Relaxed structures: NbW8

Biaxial strain was applied to NbW8 in the (001) plane. Positive strain is tensile. The atoms and the rest of the lattice relaxed, so that the only stress is the imposed one.

NbW8 (I4/mmm), -3% biaxial strain in the (001) plane, relaxed in r2SCAN (VASP):
{"group": "I4/mmm", "cell": {"a": 9.27, "c": 3.262}, "sites": [["Nb", "2a", 0, 0, 0], ["W", "8h", 0.1681, 0.1681, 0.5], ["W", "8i", 0, 0.3341, 0]]}

NbW8 (I4/mmm), -3% biaxial strain in the (001) plane, relaxed in PBEsol (VASP):
{"group": "I4/mmm", "cell": {"a": 9.216, "c": 3.247}, "sites": [["Nb", "2a", 0, 0, 0], ["W", "8h", 0.1679, 0.1679, 0.5], ["W", "8i", 0, 0.334, 0]]}

NbW8 (I4/mmm), -1.5% biaxial strain in the (001) plane, relaxed in r2SCAN (VASP):
{"group": "I4/mmm", "cell": {"a": 9.414, "c": 3.221}, "sites": [["Nb", "2a", 0, 0, 0], ["W", "8h", 0.1683, 0.1683, 0.5], ["W", "8i", 0, 0.3342, 0]]}

NbW8 (I4/mmm), -1.5% biaxial strain in the (001) plane, relaxed in PBEsol (VASP):
{"group": "I4/mmm", "cell": {"a": 9.358, "c": 3.205}, "sites": [["Nb", "2a", 0, 0, 0], ["W", "8h", 0.1681, 0.1681, 0.5], ["W", "8i", 0, 0.3341, 0]]}

NbW8 (I4/mmm), +1.5% biaxial strain in the (001) plane, relaxed in r2SCAN (VASP):
{"group": "I4/mmm", "cell": {"a": 9.701, "c": 3.149}, "sites": [["Nb", "2a", 0, 0, 0], ["W", "8h", 0.1687, 0.1687, 0.5], ["W", "8i", 0, 0.3342, 0]]}

NbW8 (I4/mmm), +1.5% biaxial strain in the (001) plane, relaxed in PBEsol (VASP):
{"group": "I4/mmm", "cell": {"a": 9.643, "c": 3.132}, "sites": [["Nb", "2a", 0, 0, 0], ["W", "8h", 0.1684, 0.1684, 0.5], ["W", "8i", 0, 0.3341, 0]]}

NbW8 (I4/mmm), +3% biaxial strain in the (001) plane, relaxed in r2SCAN (VASP):
{"group": "I4/mmm", "cell": {"a": 9.844, "c": 3.119}, "sites": [["Nb", "2a", 0, 0, 0], ["W", "8h", 0.1689, 0.1689, 0.5], ["W", "8i", 0, 0.3342, 0]]}

NbW8 (I4/mmm), +3% biaxial strain in the (001) plane, relaxed in PBEsol (VASP):
{"group": "I4/mmm", "cell": {"a": 9.786, "c": 3.1}, "sites": [["Nb", "2a", 0, 0, 0], ["W", "8h", 0.1686, 0.1686, 0.5], ["W", "8i", 0, 0.3341, 0]]}

NbW8 (I4/mmm), +3% biaxial strain in the (001) plane, other dimensions held, relaxed in r2SCAN (VASP):
{"group": "I4/mmm", "cell": {"a": 9.844, "c": 3.183}, "sites": [["Nb", "2a", 0, 0, 0], ["W", "8h", 0.169, 0.169, 0.5], ["W", "8i", 0, 0.3343, 0]]}

NbW8 (I4/mmm), +3% biaxial strain in the (001) plane, other dimensions held, relaxed in PBEsol (VASP):
{"group": "I4/mmm", "cell": {"a": 9.786, "c": 3.167}, "sites": [["Nb", "2a", 0, 0, 0], ["W", "8h", 0.1688, 0.1688, 0.5], ["W", "8i", 0, 0.3342, 0]]}
